Crystal record: Rb2CsScF6 (I4/m)

Rb2CsScF6 was modelled from Rb2KScF6 (I4/m) by replacing K by Cs.

Structure relaxed by r2SCAN in the program VASP. Also run on that structure: the hybrid HSE06 (Quantum ESPRESSO). Relaxed separately: PBEsol (GPAW) and the machine-learned potential SevenNet-l3i5.

Computing times, on virtual CPUs of a shared Intel Xeon server
Method | k-points | One run
r2SCAN (VASP) | 6×6×6 | not given
r2SCAN (GPAW) | 6×6×6 | 17 min on 8 CPUs
PBEsol (GPAW) | 6×6×6 | 3 min on 4 CPUs
r2SCAN (VASP, second run) | 6×6×6 | not given
HSE06 (Quantum ESPRESSO) | 3×3×3 | not given
SevenNet-l3i5 | n/a | under 1 s on 1 CPU
One run is the wall time to compute the 10-atom cell from scratch, at fixed geometry with those k-points, plus any analysis of its bands, orbitals and charges, which differs between methods.

A machine-learned potential finds that this structure, once disturbed, distorts and gains at least 19 meV per atom.

data_Rb2CsScF6
_symmetry_space_group_name_H-M 'I4/m'
_symmetry_Int_Tables_number 87
_cell_length_a 6.496
_cell_length_b 6.496
_cell_length_c 9.705
_cell_angle_alpha 90
_cell_angle_beta 90
_cell_angle_gamma 90
loop_
_atom_site_label
_atom_site_fract_x
_atom_site_fract_y
_atom_site_fract_z
F1 0.1067 0.2926 0
F2 0 0 0.2098
Cs1 0 0 0.5
Sc1 0 0 0
Rb1 0 0.5 0.25

Cs has 6 F at 2.82 to 2.89 Å; Rb has 8 F at 2.86 to 3.27 Å; Sc has 6 F at 2.02 to 2.04 Å.

At 0 K, local-orbital LDA in the program SIESTA finds it unstable, with imaginary vibration at the zone centre (down to 62i cm⁻¹).

Property | r2SCAN | HSE06 | PBEsol | SevenNet-l3i5
Band gap (eV) | 6.81 | 8.03 | 6.05 | n/a
Formation energy (eV/atom) | −3.533 | n/a | −3.270 | −3.323
Volume per atom (Å³) | 20.48 | n/a | 20.20 | 21.62
Harmonic-mean electron mass (m_e) | 0.518 | n/a | 0.506 | n/a
Highest TO phonon at Γ (cm⁻¹) | n/a | n/a | n/a | 472

In r2SCAN the gap is indirect; the valence edge is mainly F p; the conduction edge is mainly Rb s and F s. Local-orbital LDA in the program SIESTA disagrees on the volume per atom, giving 18.59 Å³.